Relaxed structures: NiSi2

The crystal structure of NiSi2 was changed from fluorite to MoSi2 type or AlB2 type. The composition was held, and the atoms and the lattice relaxed within each structure's symmetry.

NiSi2 (I4/mmm), unstable to distortion according to a learned potential, relaxed in PBEsol:
{"group": "I4/mmm", "cell": {"a": 3.275, "c": 6.963}, "sites": [["Ni", "2a", 0, 0, 0], ["Si", "4e", 0, 0, 0.3321]]}
